Computed properties of La4Te3SO4 (Cm)

La4Te3SO4 was modelled from LaSO (Cmce) by replacing 75% of the S by Te in an ordered pattern.

PBE: plane-wave DFT (VASP), gave the structure
MACE-MPA-0: machine-learned potential, relaxed for itself

Computing times, on virtual CPUs of a shared server
Method | k-points | One run
PBE (VASP) | 6×6×6 | 4.5 min on 16 CPUs
MACE-MPA-0 | n/a | under 1 s on 1 CPU
One run is the wall time to compute the 12-atom cell from scratch, at fixed geometry with those k-points, plus any analysis of its bands, orbitals and charges, which differs between methods.

The density of states is a broadened average over interpolated bands, and can be 20% or more from the value at the Fermi level itself. The formation energy's elemental references include the S8 molecule.

Property | Method and value
Formation energy (eV/atom) | PBE gives −2.458, MACE-MPA-0 gives −2.557
Volume per atom (Å³) | PBE gives 22.87, MACE-MPA-0 gives 22.51
Bulk modulus (GPa) | MACE-MPA-0 gives 73
Density of states within 0.4 eV of E_F (states/eV per atom) | PBE gives 0.09

It has no band gap in PBE.

At 0 K, MACE-MPA-0 finds no imaginary vibration in a supercell of 24 atoms. Its PBE energy of mixing from LaSO and LaTeO in the Cmce structure is +8 meV/atom.

data_La4Te3SO4
_symmetry_space_group_name_H-M 'Cm'
_symmetry_Int_Tables_number 8
_cell_length_a 6.243
_cell_length_b 14.093
_cell_length_c 6.24
_cell_angle_alpha 90
_cell_angle_beta 90.99
_cell_angle_gamma 90
loop_
_atom_site_label
_atom_site_fract_x
_atom_site_fract_y
_atom_site_fract_z
O1 0.2636 0.2497 0.253
O2 0.2477 0.2517 0.7537
Te1 0.3384 0 0.6551
Te2 0.6522 0 0.3406
S1 0.8423 0 0.8431
Te3 0.1288 0 0.1302
La1 0.0116 0.3274 0.0022
La2 0.4963 0.3276 0.5065